Relaxed structures: BaLaZn2Si2

In BaLaZn2Si2, a fraction x of the Ba atoms was replaced by Sr. Every composition used one cell of 12 atoms with 2 of these sites, and the atoms and the lattice relaxed.

BaLaZn2Si2 (C2/m), relaxed in r2SCAN (our DFT code):
{"group": "C2/m", "cell": {"a": 7.393, "b": 4.274, "c": 9.347, "beta": 90.02}, "sites": [["Ba", "2a", 0, 0, 0], ["La", "2c", 0, 0, 0.5], ["Si", "4i", 0.1667, 0.5, 0.2721], ["Zn", "4i", 0.1669, 0.5, 0.7261]]}

BaLaZn2Si2 (C2/m), relaxed in PBEsol (our DFT code):
{"group": "C2/m", "cell": {"a": 7.337, "b": 4.242, "c": 9.144, "beta": 90.01}, "sites": [["Ba", "2a", 0, 0, 0], ["La", "2c", 0, 0, 0.5], ["Si", "4i", 0.1667, 0.5, 0.274], ["Zn", "4i", 0.1668, 0.5, 0.7258]]}

BaLaZn2Si2 (C2/m), relaxed in SOGGA (VASP):
{"group": "C2/m", "cell": {"a": 7.323, "b": 4.233, "c": 9.082, "beta": 90.0}, "sites": [["Ba", "2a", 0, 0, 0], ["La", "2c", 0, 0, 0.5], ["Si", "4i", 0.1667, 0.5, 0.2747], ["Zn", "4i", 0.1668, 0.5, 0.7257]]}

BaLaZn2Si2 (C2/m), relaxed in r2SCAN+SOC (our DFT code):
{"group": "C2/m", "cell": {"a": 7.393, "b": 4.274, "c": 9.345, "beta": 90.01}, "sites": [["Ba", "2a", 0, 0, 0], ["La", "2c", 0, 0, 0.5], ["Si", "4i", 0.1668, 0.5, 0.272], ["Zn", "4i", 0.1668, 0.5, 0.7259]]}

BaLaZn2Si2 (C2/m), relaxed in HSE06 (our DFT code):
{"group": "C2/m", "cell": {"a": 7.446, "b": 4.305, "c": 9.275, "beta": 90.01}, "sites": [["Ba", "2a", 0, 0, 0], ["La", "2c", 0, 0, 0.5], ["Si", "4i", 0.1667, 0.5, 0.2732], ["Zn", "4i", 0.1668, 0.5, 0.7245]]}

BaSrLa2Zn4Si4 (C2/m), relaxed in PBEsol (our DFT code):
{"group": "C2/m", "cell": {"a": 19.372, "b": 4.226, "c": 7.319, "beta": 112.2}, "sites": [["Ba", "2d", 0, 0.5, 0.5], ["La", "4i", 0.2494, 0.5, 0.7495], ["Si", "4i", 0.1329, 0.5, 0.2984], ["Si", "4i", 0.1349, 0, 0.8028], ["Sr", "2a", 0, 0, 0], ["Zn", "4i", 0.135, 0.5, 0.9696], ["Zn", "4i", 0.1355, 0, 0.4674]]}

BaSrLa2Zn4Si4 (C2/m), relaxed in SOGGA (VASP):
{"group": "C2/m", "cell": {"a": 19.258, "b": 4.22, "c": 7.308, "beta": 112.29}, "sites": [["Ba", "2d", 0, 0.5, 0.5], ["La", "4i", 0.2495, 0.5, 0.7496], ["Si", "4i", 0.1335, 0.5, 0.2992], ["Si", "4i", 0.1352, 0, 0.8031], ["Sr", "2a", 0, 0, 0], ["Zn", "4i", 0.1353, 0.5, 0.9697], ["Zn", "4i", 0.1357, 0, 0.4679]]}

BaSrLa2Zn4Si4 (C2/m), relaxed in r2SCAN+SOC (our DFT code):
{"group": "C2/m", "cell": {"a": 19.752, "b": 4.254, "c": 7.369, "beta": 111.88}, "sites": [["Ba", "2d", 0, 0.5, 0.5], ["La", "4i", 0.2492, 0.5, 0.7493], ["Si", "4i", 0.132, 0.5, 0.9667], ["Si", "4i", 0.1339, 0, 0.4657], ["Sr", "2a", 0, 0, 0], ["Zn", "4i", 0.1347, 0.5, 0.3], ["Zn", "4i", 0.1352, 0, 0.8036]]}

BaSrLa2Zn4Si4 (C2/m), relaxed in HSE06 (our DFT code):
{"group": "C2/m", "cell": {"a": 19.645, "b": 4.286, "c": 7.423, "beta": 112.18}, "sites": [["Ba", "2d", 0, 0.5, 0.5], ["La", "4i", 0.2494, 0.5, 0.7495], ["Si", "4i", 0.1329, 0.5, 0.9673], ["Si", "4i", 0.1347, 0, 0.4671], ["Sr", "2a", 0, 0, 0], ["Zn", "4i", 0.1354, 0.5, 0.3009], ["Zn", "4i", 0.136, 0, 0.8042]]}

SrLaZn2Si2 (C2/m), relaxed in r2SCAN (our DFT code):
{"group": "C2/m", "cell": {"a": 7.333, "b": 4.237, "c": 8.954, "beta": 90.01}, "sites": [["La", "2c", 0, 0, 0.5], ["Si", "4i", 0.1666, 0.5, 0.7405], ["Sr", "2a", 0, 0, 0], ["Zn", "4i", 0.1667, 0.5, 0.264]]}

SrLaZn2Si2 (C2/m), relaxed in PBEsol (our DFT code):
{"group": "C2/m", "cell": {"a": 7.29, "b": 4.213, "c": 8.756, "beta": 90.02}, "sites": [["La", "2c", 0, 0, 0.5], ["Si", "4i", 0.1667, 0.5, 0.7386], ["Sr", "2a", 0, 0, 0], ["Zn", "4i", 0.1667, 0.5, 0.265]]}

SrLaZn2Si2 (C2/m), relaxed in SOGGA (VASP):
{"group": "C2/m", "cell": {"a": 7.282, "b": 4.208, "c": 8.699, "beta": 90.03}, "sites": [["La", "2c", 0, 0, 0.5], ["Si", "4i", 0.1668, 0.5, 0.7375], ["Sr", "2a", 0, 0, 0], ["Zn", "4i", 0.1666, 0.5, 0.2655]]}
